Crystal record: W2MoCrN4 (P-6m2)

The starting structure is that of MoN (P6_3/mmc), with 1/2 of the Mo replaced by W and 1/4 of the Mo replaced by Cr in one ordered arrangement.

How was it computed?
Our DFT code relaxed the cell in r2SCAN, with our DFT code's soft PAW datasets, plane waves to 500 eV, Gaussian smearing of 0.1 eV. That geometry also served for the hybrid HSE06 (our DFT code). A copy was also relaxed with PBEsol (our DFT code) and the machine-learned potential SevenNet-0.

Computing times, on virtual CPUs of a shared AMD EPYC server
Method | k-points | One run
r2SCAN (our DFT code) | 16×16×4 | 81 s on 1 CPU
r2SCAN (VASP) | 16×16×4 | not given
PBEsol (our DFT code) | 16×16×4 | 42 s on 1 CPU
MS-B86bl (VASP) | 16×16×4 | not given
r2SCAN+rVV10 (our DFT code) | 16×16×4 | 54 s on 1 CPU
HSE06 (our DFT code) | 15×15×4 | 40 s on 8 CPUs
HSEsol (our DFT code) | 15×15×4 | 51 s on 8 CPUs
SevenNet-0 | n/a | under 1 s on 1 CPU
PBEsol+DMFT (w2dynamics) | 14×14×4 | not given
One run is the wall time to compute the 8-atom cell from scratch, at fixed geometry with those k-points, plus any analysis of its bands, orbitals and charges, which differs between methods. DMFT's k-points and times are for primitive cells, which can have fewer atoms, and one run covers its bands and all the iterations of its loop.

The properties listed below are for a state with no moment on Cr. HSE06 tends to make a metal's bands too wide and its moments too large, so a GGA is often nearer to measurement. The density of states is a broadened average over interpolated bands, and can be 20% or more from the value at the Fermi level itself.

Where are the atoms?
Hexagonal, P-6m2 (No. 187), with a = 2.802 Å, c = 11.250 Å
N 2h (1/3, 2/3, 0.1244), 2i (2/3, 1/3, 0.3875)
Cr 1b (0, 0, 1/2)
Mo 1a (0, 0, 0)
W 2g (0, 0, 0.2582)

What does the calculation predict?
Property | Method and value
Formation energy (eV/atom) | r2SCAN gives −0.330, PBEsol gives −0.477, SevenNet-0 gives −0.333
Volume per atom (Å³) | r2SCAN gives 9.56, PBEsol gives 9.43, SevenNet-0 gives 10.08
Bulk modulus (GPa) | PBEsol gives 392
Density of states at E_F (states/eV per atom) | r2SCAN gives 0.49, HSE06 gives 0.40, PBEsol gives 0.50
Shear modulus (GPa) | PBEsol gives 226
Debye temperature from elasticity (K) | PBEsol gives 663
Highest phonon at Γ (cm⁻¹) | PBEsol gives 614, SevenNet-0 gives 683

It has no band gap in r2SCAN, and the states at the Fermi level are mainly Cr d and W d. It has none in HSE06 or HSEsol either. Dynamical mean-field theory (PBEsol+DMFT in w2dynamics; U = 5.7 eV and J = 0.7 eV on Cr d; U = 3.7 eV and J = 0.53 eV on Mo d; a static U of 6 eV on N p) describes the paramagnet at 600 K. Such results depend on U and J, and some true Mott insulators stay metals. The paramagnet is a Fermi liquid. It has a mass enhancement of 1.4 and unscreened d moments of up to 0.8 μB.

What is known of its stability?
At 0 K, PBEsol finds no imaginary vibration at the zone centre, though SevenNet-0 finds it unstable, with imaginary vibration at the zone centre (down to 44i cm⁻¹).